Relaxed structures: Ru2Al3

The amount of Pt in Ru2Al3 was varied, by putting it in place of one Al atom (next to 6 Al and 8 Ru) in cells of 45, 25 and 10 atoms. In each cell the atoms and the lattice relaxed.

Ru2Al3 (I4/mmm), relaxed in LDA (Quantum ESPRESSO):
{"group": "I4/mmm", "cell": {"a": 3.05, "c": 14.097}, "sites": [["Al", "2a", 0, 0, 0], ["Al", "4e", 0, 0, 0.1939], ["Ru", "4e", 0, 0, 0.394]]}

Ru2Al3 (I4/mmm), relaxed in r2SCAN+D3(BJ)+SOC (our DFT code):
{"group": "I4/mmm", "cell": {"a": 3.065, "c": 14.19}, "sites": [["Al", "2a", 0, 0, 0], ["Al", "4e", 0, 0, 0.1942], ["Ru", "4e", 0, 0, 0.394]]}

Pt substituting for Al (next to 6 Al and 8 Ru) in Ru2Al3 (I4/mmm), 3.7% Pt, relaxed in r2SCAN (our DFT code):
{"group": "I4/mmm", "cell": {"a": 9.252, "c": 14.283}, "sites": [["Al", "4e", 0, 0, 0.1916], ["Al", "8h", 0.1666, 0.1666, 0.5], ["Al", "8i", 0, 0.3352, 0], ["Al", "16m", 0.1659, 0.1659, 0.305], ["Al", "16n", 0, 0.3333, 0.1939], ["Pt", "2a", 0, 0, 0], ["Ru", "4e", 0, 0, 0.3942], ["Ru", "16m", 0.1677, 0.1677, 0.1057], ["Ru", "16n", 0, 0.3323, 0.3929]]}

Pt substituting for Al (next to 6 Al and 8 Ru) in Ru2Al3 (I4/mmm), 3.7% Pt, relaxed in PBEsol (our DFT code):
{"group": "I4/mmm", "cell": {"a": 9.238, "c": 14.259}, "sites": [["Al", "4e", 0, 0, 0.1911], ["Al", "8h", 0.1666, 0.1666, 0.5], ["Al", "8i", 0, 0.3349, 0], ["Al", "16m", 0.1658, 0.1658, 0.3051], ["Al", "16n", 0, 0.3333, 0.1938], ["Pt", "2a", 0, 0, 0], ["Ru", "4e", 0, 0, 0.3946], ["Ru", "16m", 0.1676, 0.1676, 0.1053], ["Ru", "16n", 0, 0.3322, 0.3931]]}

Pt substituting for Al (next to 6 Al and 8 Ru) in Ru2Al3 (I4/mmm), 3.7% Pt, relaxed in r2SCAN+D3(BJ)+SOC (our DFT code):
{"group": "I4/mmm", "cell": {"a": 9.211, "c": 14.208}, "sites": [["Al", "4e", 0, 0, 0.1923], ["Al", "8h", 0.1666, 0.1666, 0.5], ["Al", "8i", 0, 0.3352, 0], ["Al", "16m", 0.1659, 0.1659, 0.3047], ["Al", "16n", 0, 0.3333, 0.1942], ["Pt", "2a", 0, 0, 0], ["Ru", "4e", 0, 0, 0.3942], ["Ru", "16m", 0.1677, 0.1677, 0.1057], ["Ru", "16n", 0, 0.3323, 0.3929]]}

Pt substituting for Al (next to 6 Al and 8 Ru) in Ru2Al3 (I4/mmm), 3.7% Pt, relaxed in HSE06 (our DFT code):
{"group": "I4/mmm", "cell": {"a": 9.214, "c": 14.278}, "sites": [["Al", "4e", 0, 0, 0.1909], ["Al", "8h", 0.1666, 0.1666, 0.5], ["Al", "8i", 0, 0.3346, 0], ["Al", "16m", 0.166, 0.166, 0.3059], ["Al", "16n", 0, 0.3331, 0.193], ["Pt", "2a", 0, 0, 0], ["Ru", "4e", 0, 0, 0.3939], ["Ru", "16m", 0.1676, 0.1676, 0.1056], ["Ru", "16n", 0, 0.3324, 0.3927]]}

Pt substituting for Al (next to 6 Al and 8 Ru) in Ru2Al3 (I4/mmm), 6.67% Pt, relaxed in r2SCAN (our DFT code):
{"group": "I4/m", "cell": {"a": 6.907, "c": 14.29}, "sites": [["Al", "4e", 0, 0, 0.1923], ["Al", "8h", 0.0997, 0.7012, 0.5], ["Al", "16i", 0.1008, 0.7002, 0.3051], ["Pt", "2a", 0, 0, 0], ["Ru", "4e", 0, 0, 0.3924], ["Ru", "16i", 0.1001, 0.6987, 0.1066]]}

Pt substituting for Al (next to 6 Al and 8 Ru) in Ru2Al3 (I4/mmm), 6.67% Pt, relaxed in PBEsol (our DFT code):
{"group": "I4/m", "cell": {"a": 6.895, "c": 14.268}, "sites": [["Al", "4e", 0, 0, 0.1918], ["Al", "8h", 0.1003, 0.701, 0.5], ["Al", "16i", 0.1008, 0.7004, 0.3052], ["Pt", "2a", 0, 0, 0], ["Ru", "4e", 0, 0, 0.3927], ["Ru", "16i", 0.1, 0.6987, 0.1063]]}

Pt substituting for Al (next to 6 Al and 8 Ru) in Ru2Al3 (I4/mmm), 6.67% Pt, relaxed in r2SCAN+D3(BJ)+SOC (our DFT code):
{"group": "I4/m", "cell": {"a": 6.876, "c": 14.217}, "sites": [["Al", "4e", 0, 0, 0.1928], ["Al", "8h", 0.0996, 0.7012, 0.5], ["Al", "16i", 0.1009, 0.7001, 0.3049], ["Pt", "2a", 0, 0, 0], ["Ru", "4e", 0, 0, 0.3924], ["Ru", "16i", 0.1001, 0.6987, 0.1066]]}

Pt substituting for Al (next to 6 Al and 8 Ru) in Ru2Al3 (I4/mmm), 6.67% Pt, relaxed in HSE06 (our DFT code):
{"group": "I4/m", "cell": {"a": 6.877, "c": 14.281}, "sites": [["Al", "4e", 0, 0, 0.1913], ["Al", "8h", 0.1002, 0.7003, 0.5], ["Al", "16i", 0.1008, 0.6997, 0.3059], ["Pt", "2a", 0, 0, 0], ["Ru", "4e", 0, 0, 0.392], ["Ru", "16i", 0.1003, 0.699, 0.1067]]}

Pt substituting for Al (next to 6 Al and 8 Ru) in Ru2Al3 (I4/mmm), 16.7% Pt, relaxed in r2SCAN (our DFT code):
10
Lattice="-3.0921 -3.0921 0 3.0953 -3.0953 0 -1.5477 1.5477 7.2197" pbc="T T T"
Al 0.002 -3.094 0
Pt 0 0 0
Ru -1.546 -1.546 1.585
Ru 1.548 -1.548 1.566
Al 0.002 -3.094 2.823
Al 0 0 2.824
Al -1.546 -1.546 4.396
Al 1.548 -1.548 4.396
Ru 0.002 -3.094 5.635
Ru 0 0 5.654

Pt substituting for Al (next to 6 Al and 8 Ru) in Ru2Al3 (I4/mmm), 16.7% Pt, relaxed in PBEsol (our DFT code):
10
Lattice="-3.0907 -3.0907 0 3.0937 -3.0937 0 -1.5468 1.5468 7.181" pbc="T T T"
Al 0.002 -3.092 0
Pt 0 0 0
Ru 1.547 -1.547 1.544
Ru -1.545 -1.545 1.564
Al 0.002 -3.092 2.805
Al 0 0 2.803
Al -1.545 -1.545 4.376
Al 1.547 -1.547 4.378
Ru 0.002 -3.092 5.617
Ru 0 0 5.637

Pt substituting for Al (next to 6 Al and 8 Ru) in Ru2Al3 (I4/mmm), 16.7% Pt, relaxed in LDA (Quantum ESPRESSO):
10
Lattice="-3.0672 -3.0672 0 3.0704 -3.0704 0 -1.5352 1.5352 7.1157" pbc="T T T"
Al 0.002 -3.069 0
Pt 0 0 0
Ru 1.535 -1.535 1.535
Ru -1.534 -1.534 1.555
Al 0.002 -3.069 2.782
Al 0 0 2.781
Al -1.534 -1.534 4.334
Al 1.535 -1.535 4.335
Ru 0.002 -3.069 5.561
Ru 0 0 5.581

Pt substituting for Al (next to 6 Al and 8 Ru) in Ru2Al3 (I4/mmm), 16.7% Pt, relaxed in r2SCAN+D3(BJ)+SOC (our DFT code):
10
Lattice="-3.0791 -3.0791 0 3.0819 -3.0819 0 -1.541 1.541 7.1805" pbc="T T T"
Al 0.001 -3.08 0
Pt 0 0 0
Ru -1.54 -1.54 1.574
Ru 1.541 -1.541 1.556
Al 0.001 -3.08 2.811
Al 0 0 2.815
Al -1.54 -1.54 4.369
Al 1.541 -1.541 4.366
Ru 0.001 -3.08 5.607
Ru 0 0 5.624

Pt substituting for Al (next to 6 Al and 8 Ru) in Ru2Al3 (I4/mmm), 16.7% Pt, relaxed in HSE06 (our DFT code):
10
Lattice="-3.0696 -3.0696 0 3.0735 -3.0735 0 -1.5367 1.5367 7.2561" pbc="T T T"
Al 0.002 -3.072 0
Pt 0 0 0
Ru -1.535 -1.535 1.605
Ru 1.537 -1.537 1.584
Al 0.002 -3.072 2.83
Al 0 0 2.826
Al -1.535 -1.535 4.426
Al 1.537 -1.537 4.43
Ru 0.002 -3.072 5.651
Ru 0 0 5.672
